Relaxed structures from a DFT study of interstitial Ru in CdS (P63mc)

They can include metastable forms and reference structures, such as a clean host or a free molecule. Learned potentials proposed many of the starting structures, and made any amorphous part.

A periodic cell (Cd24RuS24, charge +2), relaxed in r2SCAN+rVV10:
49
Lattice="8.2872 0 -6.7361 -4.1436 7.1769 -6.7361 4.1436 7.1769 6.7361" pbc="T T T"
Ru 4.13 7.189 -12.641
Cd 6.29 8.468 -9.976
S 4.218 4.679 -7.485
S 1.901 8.338 -7.49
S 6.228 8.524 -7.478
Cd 8.204 2.829 -6.854
Cd 2.189 5.955 -6.702
Cd 6.135 6.125 -6.705
Cd 4.015 9.455 -6.699
Cd 4.234 2.268 -6.616
Cd -0.186 9.538 -6.614
Cd 8.317 9.729 -6.614
S 8.252 2.055 -4.387
S -2.361 6.183 -4.38
S 6.505 13.311 -4.383
S 6.154 5.917 -4.193
S 2.012 6.072 -4.191
S 4.22 9.586 -4.19
S 4.031 2.387 -4.097
S 8.342 9.501 -4.094
S 0.023 9.665 -4.097
Cd 8.239 4.685 -3.53
Cd -0.111 4.891 -3.546
Cd 4.262 12.017 -3.547
Cd 1.946 1.223 -3.256
Cd 6.089 1.247 -3.252
Cd 4.04 4.8 -3.332
Cd 6.244 8.309 -3.335
Cd 10.397 8.275 -3.259
Cd 2.112 8.46 -3.327
Cd 0.06 12.053 -3.263
Cd 8.303 11.854 -3.249
S 8.027 4.603 -0.989
S -0.073 5.085 -0.996
S 4.39 11.859 -0.997
S 4.001 4.729 -0.799
S 6.303 8.305 -0.799
S 2.059 8.506 -0.793
S 1.81 1.113 -0.665
S 10.54 8.22 -0.665
S 0.007 12.212 -0.673
Cd 10.001 5.721 -0.125
Cd 2.436 13.004 -0.126
Cd 6.066 5.929 0.012
Cd 2.056 6.116 0.008
Cd 4.234 9.499 0.01
S 2.058 5.902 2.554
S 6.274 6.032 2.557
S 4.062 9.628 2.557

A periodic cell (Cd24RuS24, charge +4, atomic moments summing to 1.8 μB), relaxed in r2SCAN+rVV10:
49
Lattice="8.2872 0 -6.7361 -4.1436 7.1769 -6.7361 4.1436 7.1769 6.7361" pbc="T T T"
Ru 4.086 7.14 -12.512
S 4.296 4.696 -7.555
S 1.889 8.299 -7.575
S 6.249 8.586 -7.512
Cd 2.268 5.941 -6.773
Cd 6.165 6.198 -6.755
Cd 3.989 9.413 -6.762
Cd 4.206 2.3 -6.644
Cd -0.159 9.531 -6.621
S 6.573 13.332 -4.498
S 8.3 2.019 -4.43
S -2.359 6.238 -4.435
S 6.121 5.933 -4.257
S 2.049 6.077 -4.276
S 4.229 9.502 -4.262
S 4.005 2.41 -4.131
S 8.357 9.461 -4.102
S 0.102 9.679 -4.118
Cd 0.121 4.766 -3.471
Cd 8.201 4.853 -3.488
Cd 3.976 11.8 -3.444
Cd 6.074 1.345 -3.306
Cd 4.05 4.817 -3.332
Cd 6.243 8.299 -3.329
Cd 2.138 8.408 -3.313
Cd 8.397 11.794 -3.293
Cd 1.981 1.204 -3.214
Cd 10.417 8.279 -3.234
Cd -1.898 8.502 -3.247
Cd 0.058 12.042 -3.24
S 7.992 4.585 -0.987
S -0.023 5.143 -0.987
S 4.463 11.796 -0.988
S 3.973 4.708 -0.812
S 6.347 8.249 -0.811
S 2.115 8.516 -0.794
S 1.783 1.069 -0.606
S 10.575 8.243 -0.603
S 0.061 12.22 -0.606
Cd 10.008 5.71 -0.322
Cd -0.065 2.902 -0.118
Cd 2.547 12.958 -0.115
Cd 6.024 5.892 0.024
Cd 4.307 9.44 0.035
Cd 2.1 6.153 0.052
Cd 0.081 9.686 0.125
S 2.074 5.905 2.597
S 6.243 6.039 2.565
S 4.094 9.573 2.575

A periodic cell (Cd24RuS24, atomic moments summing to 1.8 μB), relaxed in r2SCAN+rVV10:
49
Lattice="8.2872 0 -6.7361 -4.1436 7.1769 -6.7361 4.1436 7.1769 6.7361" pbc="T T T"
Ru 4.218 7.239 -11.214
Cd 4.177 4.8 -9.922
Cd 2.056 8.392 -9.93
Cd 6.27 8.399 -9.887
S 4.117 4.758 -7.438
S 2.042 8.379 -7.44
S 6.26 8.361 -7.404
Cd 6.221 5.935 -6.676
Cd 2.023 5.965 -6.682
Cd 4.149 9.555 -6.692
S -2.01 5.955 -4.368
S 8.273 2.465 -4.331
S 6.217 13.157 -4.338
S 4.212 2.387 -4.207
S 2.06 5.984 -4.157
S 6.216 5.996 -4.151
S -0.044 9.539 -4.203
S 4.148 9.585 -4.164
S 8.291 9.661 -4.185
Cd -0.006 4.753 -3.367
Cd 4.138 4.776 -3.379
Cd 8.308 4.814 -3.362
Cd 2.06 8.399 -3.388
Cd 6.25 8.403 -3.389
Cd 4.168 11.993 -3.397
S 2.086 1.215 -1.006
S 10.317 8.348 -0.986
S -0.001 11.931 -0.991
S -0.052 4.73 -0.855
S 2.047 8.361 -0.851
S 6.22 8.37 -0.852
S 4.137 11.983 -0.879
S 8.298 4.739 -0.85
S 4.127 4.766 -0.843
Cd 2.016 13.197 -0.155
Cd -0.021 2.278 -0.117
Cd 2.023 5.949 -0.086
Cd 6.221 5.961 -0.086
Cd 10.398 5.974 -0.13
Cd 4.131 9.577 -0.1
Cd 4.061 2.385 0.009
Cd 8.317 9.499 0.006
Cd 0.049 9.636 0.029
S 6.248 5.98 2.449
S 4.146 9.582 2.436
S 2.063 5.978 2.45
Cd 4.163 4.793 3.217
Cd 2.072 8.377 3.225
Cd 6.229 8.39 3.206

A periodic cell (Cd24RuS24, charge -2), relaxed in r2SCAN+rVV10:
49
Lattice="8.2872 0 -6.7361 -4.1436 7.1769 -6.7361 4.1436 7.1769 6.7361" pbc="T T T"
Ru 4.681 7.483 -11.292
Cd 2.24 8.07 -10.16
Cd 3.937 5.104 -10.141
S 4.03 4.778 -7.57
S 2.104 8.343 -7.582
S 6.246 8.395 -7.326
Cd 6.194 5.893 -6.878
Cd 1.937 5.949 -6.762
Cd 4.106 9.695 -6.788
Cd 8.338 9.629 -6.622
Cd -2.305 6.153 -6.545
Cd 6.833 13.486 -6.261
S 4.353 2.347 -4.275
S 6.156 6.055 -4.287
S 0.194 9.676 -4.296
S 2.027 5.835 -4.202
S 4.069 9.491 -4.21
S 8.323 9.759 -4.114
S 5.66 12.866 -4.073
S 8.473 2.514 -3.969
S -1.887 6.134 -3.794
Cd 6.252 8.464 -3.453
Cd 4.177 4.72 -3.441
Cd 2.065 8.218 -3.404
Cd 10.321 8.365 -3.425
Cd 0 4.541 -3.347
Cd 8.143 4.921 -3.245
Cd 3.645 11.766 -3.154
Cd -1.697 8.663 -3.051
S 2.186 1.228 -1.072
S -0.039 11.886 -0.964
S 4.171 4.797 -0.897
S 2.001 8.294 -0.862
S 6.187 8.363 -0.895
S 10.317 8.36 -0.935
S -0.034 4.564 -0.793
S 8.491 4.908 -0.77
S 3.893 11.971 -0.644
Cd 4.165 2.376 -0.097
Cd 2.01 5.866 -0.099
Cd 6.319 5.93 -0.1
Cd 4.088 9.512 -0.077
Cd 8.29 9.551 -0.069
Cd 0.078 2.117 0.115
S 1.909 6.006 2.424
S 6.039 5.982 2.421
S 4.176 9.409 2.445
Cd 6.387 8.36 3.174
Cd 3.958 4.866 3.291

A periodic cell (Cd24RuS24, charge -1, atomic moments summing to 0.9 μB), relaxed in r2SCAN+rVV10:
49
Lattice="8.2872 0 -6.7361 -4.1436 7.1769 -6.7361 4.1436 7.1769 6.7361" pbc="T T T"
Ru 4.69 7.483 -11.172
Cd 4.02 5.072 -10.095
Cd 2.227 8.125 -10.134
S 2.062 8.312 -7.572
S 4.07 4.783 -7.542
S 6.307 8.402 -7.417
Cd 6.171 5.95 -6.774
Cd 4.121 9.513 -6.758
Cd 4.179 2.393 -6.75
Cd 1.951 5.924 -6.743
Cd -2.23 6.143 -6.695
Cd 6.2 13.147 -6.654
Cd 8.357 9.634 -6.592
S 4.344 2.366 -4.227
S 8.379 2.546 -4.171
S 2.023 5.861 -4.19
S -1.857 6 -4.177
S 6.148 6.077 -4.222
S 4.12 9.465 -4.206
S 0.267 9.719 -4.244
S 5.822 12.927 -4.199
S 8.34 9.749 -4.085
Cd 2.225 1.23 -3.53
Cd 4.158 4.74 -3.405
Cd 6.286 8.472 -3.379
Cd 0.028 4.59 -3.259
Cd 8.156 4.901 -3.3
Cd 2.114 8.227 -3.345
Cd 3.813 11.797 -3.291
Cd -1.652 8.617 -3.164
S 2.171 1.259 -1.024
S 4.106 4.793 -0.864
S 10.341 8.317 -0.872
S -0.056 11.955 -0.856
S -0.07 4.639 -0.757
S 8.253 4.75 -0.806
S 2.026 8.316 -0.812
S 6.218 8.387 -0.835
S 3.965 11.959 -0.78
Cd 0.057 2.166 0.046
Cd 4.174 2.391 -0.031
Cd 1.99 5.9 -0.023
Cd 6.185 5.977 -0.041
Cd 4.109 9.553 -0.046
S 1.954 6.009 2.511
S 6.095 6.015 2.48
S 4.179 9.47 2.482
Cd 2.062 8.394 3.346
Cd 4.033 4.892 3.366

A periodic cell (Cd24RuS24, charge +1, atomic moments summing to 2.6 μB), relaxed in r2SCAN+rVV10:
49
Lattice="8.2872 0 -6.7361 -4.1436 7.1769 -6.7361 4.1436 7.1769 6.7361" pbc="T T T"
Ru 4.214 7.373 -11.272
S 4.118 4.763 -7.5
S 2.051 8.371 -7.463
S 6.239 8.345 -7.441
Cd 6.216 5.924 -6.712
Cd 2.04 5.959 -6.707
Cd 4.148 9.564 -6.724
S 8.262 2.501 -4.264
S -2.123 5.936 -4.29
S 6.312 13.168 -4.283
S 4.156 2.4 -4.237
S 2.058 6.008 -4.184
S 6.19 5.975 -4.189
S 8.288 9.531 -4.228
S 0.005 9.553 -4.219
S 4.171 9.617 -4.199
Cd 0.041 4.769 -3.356
Cd 4.118 4.778 -3.375
Cd 2.107 8.411 -3.389
Cd 6.208 8.368 -3.386
Cd 4.144 11.996 -3.384
Cd 8.314 4.949 -3.349
Cd 6.106 1.259 -3.197
Cd -1.946 8.434 -3.167
Cd 8.298 11.806 -3.241
S 2.089 1.186 -0.955
S 4.132 4.764 -0.85
S 8.288 4.755 -0.853
S 10.313 8.341 -0.944
S 2.067 8.351 -0.863
S 6.204 8.365 -0.859
S -0.004 11.925 -0.941
S 4.145 11.973 -0.871
S -0.039 4.726 -0.848
Cd -0.021 2.288 -0.122
Cd 2.04 5.95 -0.082
Cd 6.207 5.968 -0.072
Cd 10.384 5.961 -0.114
Cd 4.132 9.568 -0.075
Cd 2.036 13.155 -0.13
Cd 4.08 2.39 -0.008
Cd 8.287 9.516 -0.026
Cd 0.046 9.587 -0.012
S 2.109 5.97 2.454
S 6.258 6 2.462
S 4.133 9.609 2.46
Cd 4.192 4.79 3.263
Cd 2.102 8.357 3.266
Cd 6.199 8.396 3.255

A periodic cell (Cd24RuS24, charge +3, atomic moments summing to 0.9 μB), relaxed in r2SCAN+rVV10:
49
Lattice="8.2872 0 -6.7361 -4.1436 7.1769 -6.7361 4.1436 7.1769 6.7361" pbc="T T T"
Ru 4.139 7.175 -12.598
S 1.9 8.297 -7.553
S 4.289 4.667 -7.507
S 6.251 8.572 -7.521
Cd 2.262 5.932 -6.74
Cd 6.164 6.183 -6.738
Cd 3.997 9.419 -6.74
Cd 4.231 2.263 -6.62
Cd -0.149 9.527 -6.619
Cd 8.355 9.724 -6.617
S 8.295 2.063 -4.421
S -2.325 6.185 -4.383
S 6.546 13.287 -4.431
S 6.153 5.914 -4.235
S 2.021 6.068 -4.239
S 4.25 9.554 -4.239
S 4.034 2.385 -4.105
S 8.363 9.481 -4.103
S 0.097 9.691 -4.108
Cd -0.089 4.892 -3.553
Cd 8.229 4.697 -3.547
Cd 4.181 11.943 -3.523
Cd 6.1 1.251 -3.307
Cd 4.048 4.805 -3.35
Cd 6.262 8.294 -3.338
Cd 2.154 8.428 -3.327
Cd -1.915 8.49 -3.272
Cd 8.34 11.82 -3.256
Cd 1.965 1.224 -3.222
Cd 10.412 8.268 -3.245
Cd 0.067 12.07 -3.246
S 8.002 4.573 -1.012
S -0.042 5.122 -1.011
S 4.455 11.814 -1.004
S 3.97 4.708 -0.816
S 6.342 8.253 -0.808
S 2.106 8.53 -0.796
S 1.81 1.072 -0.614
S 10.563 8.209 -0.631
S 0.04 12.25 -0.628
Cd -0.088 2.867 -0.161
Cd 9.957 5.695 -0.148
Cd 2.526 12.941 -0.095
Cd 6.036 5.879 0.009
Cd 2.076 6.153 0.024
Cd 4.305 9.455 0.04
S 2.066 5.896 2.57
S 6.277 6.044 2.56
S 4.082 9.619 2.584

A periodic cell (Cd24RuS24, charge +1, atomic moments summing to 2.6 μB), relaxed in r2SCAN+rVV10:
49
Lattice="8.2872 0 -6.7361 -4.1436 7.1769 -6.7361 4.1436 7.1769 6.7361" pbc="T T T"
Cd 6.178 8.267 -9.966
S 4.099 4.811 -7.598
S 2.031 8.431 -7.602
S 6.154 8.387 -7.492
Cd 2.031 6.026 -6.816
Cd 6.184 5.958 -6.771
Cd -2.051 6.041 -6.723
Cd 8.254 9.547 -6.717
Cd 4.075 9.584 -6.7
S 4.176 2.431 -4.271
S 8.364 2.479 -4.284
S 2.035 6.036 -4.279
S -0.018 9.476 -4.287
S -2.103 5.983 -4.206
S 6.18 6.034 -4.246
S 4.129 9.638 -4.18
S 8.263 9.579 -4.192
S 6.219 13.237 -4.191
Cd -0.001 4.802 -3.457
Cd 4.101 4.829 -3.489
Cd 6.222 1.266 -3.38
Cd 6.186 8.405 -3.373
Cd 4.153 12.037 -3.372
Cd 8.253 11.971 -3.39
Cd 2.151 8.358 -3.335
Cd 8.133 4.871 -3.236
Cd 0.111 12.069 -3.14
S 4.134 4.828 -0.963
S 2.027 1.192 -0.939
S -0.064 4.786 -0.929
S 10.319 8.367 -0.859
S 8.243 4.807 -0.758
S 2.015 8.358 -0.834
S 6.177 8.385 -0.847
S 4.106 11.977 -0.85
S -0.002 11.977 -0.683
Cd -0.025 2.399 -0.117
Cd 4.059 2.446 -0.135
Cd 2.028 5.922 -0.114
Cd 4.095 9.578 -0.064
Cd 8.247 9.593 -0.068
Cd 6.142 6.006 -0.016
Cd 10.32 6.003 0.02
Ru 2.275 3.737 2.183
S 6.195 5.993 2.512
S 1.957 6.059 2.474
S 4.16 9.585 2.469
Cd 6.252 8.407 3.265
Cd 2.09 8.515 3.374

A periodic cell (Cd24RuS24, charge +1, atomic moments summing to 2.6 μB), relaxed in r2SCAN+rVV10:
49
Lattice="8.2872 0 -6.7361 -4.1436 7.1769 -6.7361 4.1436 7.1769 6.7361" pbc="T T T"
Cd 4.216 4.759 -10.083
Cd 2.145 8.329 -10.09
S 4.141 4.74 -7.565
S 2.039 8.315 -7.557
S 6.073 8.291 -7.623
Cd 8.029 9.636 -6.934
Cd 2.079 5.931 -6.731
Cd 6.197 5.943 -6.708
Cd -0.006 9.505 -6.715
Cd 4.066 9.56 -6.746
Cd 6.173 13.073 -6.663
Cd 8.333 2.35 -6.645
S 4.245 2.386 -4.176
S -2.041 5.953 -4.222
S 2.145 5.998 -4.188
S 6.238 5.983 -4.194
S 8.352 9.502 -4.186
S -0.022 9.617 -4.176
S 4.192 9.59 -4.215
S 8.321 2.423 -4.143
S 6.27 13.103 -4.15
Cd 2.087 8.419 -3.54
Cd 0.059 4.839 -3.41
Cd 4.197 4.765 -3.357
Cd -2.067 8.339 -3.413
Cd 6.222 8.358 -3.365
Cd 2.232 1.181 -3.305
Cd 8.3 4.811 -3.346
Cd 4.178 11.951 -3.324
S -0.105 4.675 -0.884
S 2.138 8.367 -0.93
S -0.034 11.996 -0.886
S 2.068 1.143 -0.788
S 4.189 4.721 -0.818
S 8.263 4.767 -0.823
S 6.215 8.352 -0.84
S 4.149 11.915 -0.801
S 10.354 8.333 -0.603
Cd 2.026 5.734 -0.198
Cd 6.22 5.989 0.024
Cd 8.232 9.562 0.041
Cd 2.075 13.092 -0.009
Cd 4.177 9.542 0.061
Ru 1.413 8.023 1.255
S 2.05 6.07 2.526
S 6.276 5.994 2.55
S 4.347 9.611 2.586
Cd 4.176 4.857 3.309
Cd 2.412 8.521 3.746

A periodic cell (Cd24RuS24, atomic moments summing to 1.8 μB), relaxed in r2SCAN+rVV10:
49
Lattice="8.2872 0 -6.7361 -4.1436 7.1769 -6.7361 4.1436 7.1769 6.7361" pbc="T T T"
Cd 4.166 4.937 -10.104
S 6.328 8.487 -7.734
S 4.138 4.82 -7.59
S 2.086 8.37 -7.599
Cd -2.06 6.028 -6.785
Cd 2.073 5.994 -6.741
Cd 6.122 6.173 -6.73
Cd 4.216 9.437 -6.738
Cd 4.255 2.504 -6.587
Ru 4.791 7.481 -4.46
S -2.07 6.062 -4.26
S 8.324 2.407 -4.236
S 6.316 5.794 -4.18
S 1.87 5.917 -4.223
S 0.119 9.624 -4.243
S 4.071 9.652 -4.178
S 8.547 9.748 -4.238
S 6.218 13.221 -4.225
S 4.185 2.521 -4.084
Cd -1.971 8.457 -3.515
Cd 2.14 1.247 -3.367
Cd 6.248 1.26 -3.382
Cd -0.153 4.745 -3.299
Cd 4.024 4.949 -3.288
Cd 2.077 8.268 -3.325
Cd 4.159 12.096 -3.342
Cd 8.443 4.708 -3.247
Cd 6.66 8.65 -3.108
S 0.011 12.016 -0.858
S 2.084 1.256 -0.83
S 8.281 4.723 -0.751
S 4.106 4.837 -0.767
S -0.102 4.853 -0.785
S 2.104 8.371 -0.799
S 10.358 8.388 -0.801
S 4.139 11.957 -0.84
S 6.339 8.443 -0.652
Cd -0.002 2.448 -0.03
Cd 4.188 2.424 -0.033
Cd 1.999 5.984 0.031
Cd 6.22 5.992 -0.027
Cd 10.349 5.979 -0.024
Cd 0.055 9.627 -0.029
Cd 4.169 9.573 0.007
S 6.241 6.045 2.52
S 4.197 9.575 2.544
S 2.098 5.995 2.568
Cd 4.203 4.811 3.347
Cd 2.177 8.368 3.412

A periodic cell (Cd24RuS24, atomic moments summing to 1.8 μB), relaxed in r2SCAN+rVV10:
49
Lattice="8.2872 0 -6.7361 -4.1436 7.1769 -6.7361 4.1436 7.1769 6.7361" pbc="T T T"
Cd 4.181 4.888 -10.135
Cd 2.153 8.361 -10.098
Cd 6.417 8.482 -9.687
S 4.082 4.802 -7.601
S 2.021 8.401 -7.563
S 6.194 8.328 -7.262
Cd 2.032 6.023 -6.753
Cd 6.153 5.872 -6.659
Cd 4.06 9.573 -6.688
Cd -0.089 9.5 -6.61
Ru -2.451 8.241 -5.768
S 4.267 2.39 -4.325
S 8.454 2.219 -4.192
S 2.114 5.962 -4.218
S -2.124 6.206 -4.232
S 4.209 9.549 -4.162
S 8.32 9.639 -4.152
S 6.197 13.159 -4.217
S 6.271 5.894 -4.141
S 0.132 9.574 -4.051
Cd -0.07 4.91 -3.51
Cd 8.367 4.635 -3.434
Cd 4.154 4.717 -3.368
Cd 6.293 8.322 -3.405
Cd 4.155 11.952 -3.38
Cd 2.188 8.32 -3.314
S 2.182 1.154 -1.264
S -0.084 4.823 -0.953
S 10.235 8.305 -0.955
S 8.312 4.729 -0.891
S 6.182 8.308 -0.859
S -0.099 11.857 -0.872
S 4.135 4.686 -0.844
S 2.058 8.276 -0.79
S 4.151 11.907 -0.846
Cd -0.135 2.403 -0.367
Cd 2.005 13.03 -0.246
Cd 2.053 5.846 -0.057
Cd 6.216 5.889 -0.109
Cd 4.121 9.512 -0.051
Cd 8.234 9.58 -0.115
Cd 10.344 5.974 0.001
Cd 0.052 9.525 0.072
S 6.246 5.949 2.435
S 2.084 5.937 2.473
S 4.103 9.645 2.483
Cd 6.249 8.414 2.938
Cd 4.177 4.83 3.334
Cd 2.078 8.331 3.255

A periodic cell (Cd48RuS48, charge +2), relaxed in r2SCAN+rVV10:
97
Lattice="0 0 13.4722 12.4308 7.1769 0 0 14.3539 0" pbc="T T T"
Cd 4.016 2.357 0.006
Cd 8.389 9.517 0.004
Cd 0 9.722 0.005
Ru 12.424 7.203 0.809
S 10.617 6.15 2.363
S 12.419 9.291 2.355
S 1.811 13.339 2.359
S 4.171 2.436 2.521
S 2.078 5.945 2.503
S 6.264 6.043 2.504
S 0.001 9.557 2.521
S 4.084 9.622 2.505
S 8.251 9.608 2.52
S 10.343 13.115 2.505
S 6.167 13.226 2.506
S 8.348 16.794 2.506
Cd 8.376 4.86 3.263
Cd 12.428 11.893 3.266
Cd 4.055 12.044 3.261
Cd 4.201 4.824 3.361
Cd 2.055 8.339 3.361
Cd 6.168 8.442 3.362
Cd 8.219 11.994 3.359
Cd 10.38 15.511 3.356
Cd 6.256 15.627 3.358
Cd 2.158 1.286 3.464
Cd 10.255 8.449 3.467
Cd 0.006 11.875 3.466
S 8.336 4.836 5.801
S 12.423 11.928 5.802
S 4.092 12.023 5.799
S 4.148 4.792 5.883
S 2.048 8.4 5.884
S 6.223 8.415 5.885
S 8.268 11.962 5.883
S 6.2 15.6 5.881
S 10.382 15.575 5.88
S 2.065 1.228 5.962
S 10.352 8.393 5.963
S 0.003 11.986 5.963
Cd 2.056 5.991 6.655
Cd 6.231 6.003 6.654
Cd 4.133 9.615 6.652
Cd 6.197 13.192 6.651
Cd 10.355 13.167 6.652
Cd 8.298 16.783 6.652
Cd 4.145 2.423 6.785
Cd 10.358 5.998 6.787
Cd 8.277 9.594 6.787
Cd 12.42 9.596 6.789
Cd 2.074 13.189 6.788
Cd 12.43 16.764 6.785
S 2.078 6.043 9.195
S 6.179 5.995 9.194
S 4.17 9.575 9.192
S 6.254 13.187 9.192
S 10.336 13.218 9.192
S 8.267 16.74 9.193
S 4.087 2.387 9.327
S 10.343 5.99 9.328
S 8.341 9.56 9.329
S 12.423 9.618 9.33
S -0.001 9.657 9.327
S 2.092 13.18 9.329
Cd 8.225 4.768 9.974
Cd 4.213 11.961 9.974
Cd 12.42 12.065 9.972
Cd 4.114 4.814 10.053
Cd 2.089 8.424 10.051
Cd 6.223 8.374 10.051
Cd 8.301 11.986 10.06
Cd 6.206 15.564 10.063
Cd 10.348 15.592 10.064
Cd 2.02 1.204 10.182
Cd 10.401 8.364 10.181
Cd 0.007 12.038 10.18
S 8.044 4.669 12.52
S 4.377 11.851 12.521
S 12.419 12.264 12.519
S 4.031 4.748 12.601
S 6.311 8.336 12.599
S 2.066 8.518 12.599
S 8.386 11.916 12.606
S 6.095 15.515 12.609
S 10.355 15.698 12.609
S 1.84 1.103 12.789
S 10.568 8.261 12.79
S 0.002 12.235 12.787
Cd 12.397 10.002 13.346
Cd 2.425 12.998 13.345
Cd 2.102 6.145 13.449
Cd 10.013 20.133 13.352
Cd 6.068 5.967 13.452
Cd 4.239 9.49 13.452
Cd 6.353 13.146 13.453
Cd 10.306 13.322 13.454
Cd 8.176 16.663 13.455

A periodic cell (Cd48RuS48, atomic moments summing to 1.8 μB), relaxed in r2SCAN+rVV10:
97
Lattice="0 0 13.4722 12.4308 7.1769 0 0 14.3539 0" pbc="T T T"
Cd -0.001 9.584 0.007
Cd 8.296 9.556 0.002
Cd 4.126 16.734 0.003
Ru 0.053 0.049 2.219
S 10.329 5.965 2.416
S 12.418 9.655 2.423
S 2.135 13.114 2.404
S 4.131 2.387 2.545
S 2.08 5.996 2.527
S 6.221 5.982 2.524
S 0.005 9.608 2.546
S 4.158 9.567 2.523
S 8.313 9.561 2.541
S 6.228 13.159 2.525
S 10.364 13.177 2.526
S 8.291 16.75 2.523
Cd 4.149 4.79 3.347
Cd 2.073 8.39 3.346
Cd 6.229 8.374 3.347
Cd 8.301 11.961 3.345
Cd 6.221 15.554 3.344
Cd 10.37 15.569 3.349
Cd 0.005 4.84 3.381
Cd 4.181 11.945 3.369
Cd 8.28 19.133 3.361
Cd 10.334 8.397 3.505
Cd 0.017 11.947 3.504
Cd 2.127 15.58 3.53
S 0.001 4.789 5.907
S 4.149 4.796 5.885
S 2.077 8.361 5.885
S 6.205 8.372 5.885
S 4.147 11.956 5.897
S 8.282 11.971 5.884
S 6.232 15.549 5.882
S 10.355 15.535 5.887
S 8.282 19.134 5.892
S 10.329 8.388 5.999
S -0.001 11.928 5.999
S 2.111 15.566 6.021
Cd 0.002 2.41 6.742
Cd 2.081 5.978 6.738
Cd 6.215 5.988 6.729
Cd 10.335 5.97 6.744
Cd -0.001 9.502 6.746
Cd 4.137 9.56 6.73
Cd 8.231 9.603 6.746
Cd 2.09 13.137 6.747
Cd 6.216 13.165 6.728
Cd 10.35 13.151 6.737
Cd 8.299 16.741 6.729
Cd 4.216 16.784 6.752
S 2.078 5.974 9.268
S 6.21 5.985 9.261
S 0 9.521 9.268
S 4.137 9.555 9.262
S 8.248 9.589 9.268
S 12.427 9.582 9.268
S 2.088 13.14 9.273
S 6.219 13.162 9.259
S 10.352 13.151 9.268
S 8.295 16.733 9.262
S 4.19 16.768 9.271
S 10.338 20.319 9.269
Cd 10.334 8.38 10.011
Cd 2.097 15.561 9.994
Cd 12.426 19.108 10.012
Cd -0.001 4.797 10.105
Cd 4.147 4.793 10.12
Cd 2.077 8.361 10.117
Cd 6.205 8.367 10.114
Cd 4.165 11.944 10.094
Cd 8.283 11.968 10.116
Cd 6.229 15.542 10.117
Cd 10.354 15.538 10.117
Cd 8.264 19.121 10.094
S 10.313 8.377 12.541
S 2.111 15.571 12.526
S 12.423 19.098 12.544
S 2.059 8.357 12.65
S 6.207 8.377 12.646
S 12.425 11.936 12.627
S 4.138 11.955 12.618
S 8.278 11.955 12.649
S 10.366 15.537 12.65
S 8.275 19.125 12.62
S 4.145 4.781 12.653
S 6.213 15.548 12.65
Cd 2.028 13.186 13.342
Cd 12.425 9.488 13.362
Cd 10.382 20.341 13.351
Cd 2.054 5.957 13.46
Cd 6.22 5.982 13.458
Cd 4.127 9.573 13.456
Cd 10.366 13.136 13.459
Cd 6.199 13.151 13.458
Cd 8.293 16.74 13.457

A periodic cell (Cd48RuS48, charge +1, atomic moments summing to 2.6 μB), relaxed in r2SCAN+rVV10:
97
Lattice="0 0 13.4722 12.4308 7.1769 0 0 14.3539 0" pbc="T T T"
Ru 0.095 0.205 2.207
S 4.159 2.4 2.529
S 2.126 5.983 2.52
S 6.257 6.006 2.527
S 0.002 9.498 2.514
S 4.136 9.603 2.523
S 8.262 9.585 2.524
S 12.374 9.686 2.477
S 2.016 13.1 2.465
S 6.214 13.196 2.525
S 10.343 13.151 2.526
S 8.317 16.785 2.523
S 10.46 20.36 2.479
Cd 4.2 4.797 3.37
Cd 8.306 4.806 3.366
Cd 0.025 4.957 3.412
Cd 2.104 8.366 3.372
Cd 6.19 8.393 3.369
Cd 4.193 11.971 3.375
Cd 8.265 11.977 3.372
Cd 10.339 15.534 3.374
Cd 6.254 15.585 3.365
Cd 10.238 8.462 3.54
Cd 0.004 11.783 3.49
Cd 2.199 1.282 3.576
S 0.009 4.793 5.916
S 4.16 4.792 5.897
S 2.079 8.365 5.9
S 6.21 8.375 5.896
S 4.147 11.962 5.893
S 8.284 11.97 5.901
S 10.36 15.539 5.902
S 6.233 15.555 5.893
S 8.298 19.141 5.888
S 10.34 8.384 6.014
S 0.001 11.938 5.972
S 2.105 15.559 6.044
Cd 6.228 5.987 6.736
Cd 4.144 9.565 6.739
Cd 6.217 13.17 6.738
Cd 8.299 16.748 6.737
Cd 0.002 2.421 6.769
Cd 2.096 5.981 6.753
Cd 0.003 9.514 6.761
Cd 8.234 9.602 6.769
Cd 2.092 13.125 6.77
Cd 10.351 13.156 6.753
Cd 4.215 16.782 6.774
Cd 10.346 20.316 6.766
S 0 2.4 9.292
S 2.082 5.969 9.279
S 6.224 5.981 9.265
S 0.004 9.531 9.28
S 4.144 9.563 9.267
S 8.26 9.584 9.287
S 2.083 13.137 9.29
S 10.36 13.146 9.279
S 6.217 13.16 9.267
S 8.296 16.74 9.265
S 4.182 16.761 9.289
S 10.353 20.318 9.286
Cd 10.339 8.375 10.041
Cd 2.098 15.553 10.029
Cd 0.005 4.796 10.114
Cd 4.159 4.793 10.114
Cd 2.086 8.36 10.105
Cd 6.206 8.364 10.108
Cd 0 11.93 10.052
Cd 4.166 11.947 10.105
Cd 8.283 11.971 10.114
Cd 6.235 15.543 10.111
Cd 10.353 15.536 10.106
Cd 8.275 19.123 10.103
S 0.002 4.762 12.648
S 4.156 4.781 12.649
S 2.073 8.354 12.639
S 6.206 8.372 12.642
S 10.318 8.363 12.581
S 4.151 11.953 12.64
S 8.281 11.959 12.648
S 6.223 15.549 12.645
S 10.359 15.527 12.639
S 2.11 15.551 12.567
S 8.276 19.123 12.638
S 12.421 19.099 12.594
Cd 12.425 9.511 13.345
Cd 2.053 13.152 13.343
Cd 2.074 5.962 13.449
Cd 0 9.546 13.442
Cd 10.363 20.323 13.367
Cd 6.219 5.984 13.458
Cd 4.133 9.561 13.454
Cd 8.278 9.567 13.451
Cd 10.363 13.138 13.456
Cd 6.215 13.16 13.457
Cd 4.148 16.742 13.452
Cd 8.298 16.732 13.455
